Tetragonal Pt3Au5 from first principles

Pt3Au5 was modelled from Ni3Au5 (Pmm2; itself made from Au by substitution) by replacing Ni by Pt.

The geometry is from PBE (VASP, 450 eV cutoff) under symmetry constraints. Values from the machine-learned potential PET-OMat-S follow a separate relaxation.

Computing times, on virtual CPUs of a shared server
Method | k-points | One run
PBE (VASP) | 12×12×3 | 1.9 min on 2 CPUs
r2SCAN (VASP) | 12×12×3 | 5.4 min on 8 CPUs
PET-OMat-S | n/a | under 1 s on 1 CPU
One run is the wall time to compute the 8-atom cell from scratch, at fixed geometry with those k-points, plus any analysis of its bands, orbitals and charges, which differs between methods.

The density of states is a broadened average over interpolated bands, and can be 20% or more from the value at the Fermi level itself.

The crystal is tetragonal (P4mm). Its primitive cell in fractional coordinates:
a, b, c = 2.861, 2.861, 16.614 Å; α, β, γ = 90°, 90°, 90°
Pt 0 0 0.9947
Pt 0 0 0.5017
Pt 0.5 0.5 0.8783
Au 0 0 0.2488
Au 0.5 0.5 0.6247
Au 0 0 0.7542
Au 0.5 0.5 0.1188
Au 0.5 0.5 0.3787

Property | Method and value
Formation energy (eV/atom) | PBE gives 0.029, PET-OMat-S gives 0.010
Volume per atom (Å³) | PBE gives 17.00, PET-OMat-S gives 16.97
Bulk modulus (GPa) | PET-OMat-S gives 170
Density of states at E_F (states/eV per atom) | PBE gives 0.66

It has no band gap in PBE, and the states at the Fermi level are mainly Pt d.

At 0 K, PET-OMat-S finds no imaginary vibration in a supercell of 32 atoms. In PBE it is unstable against its elements.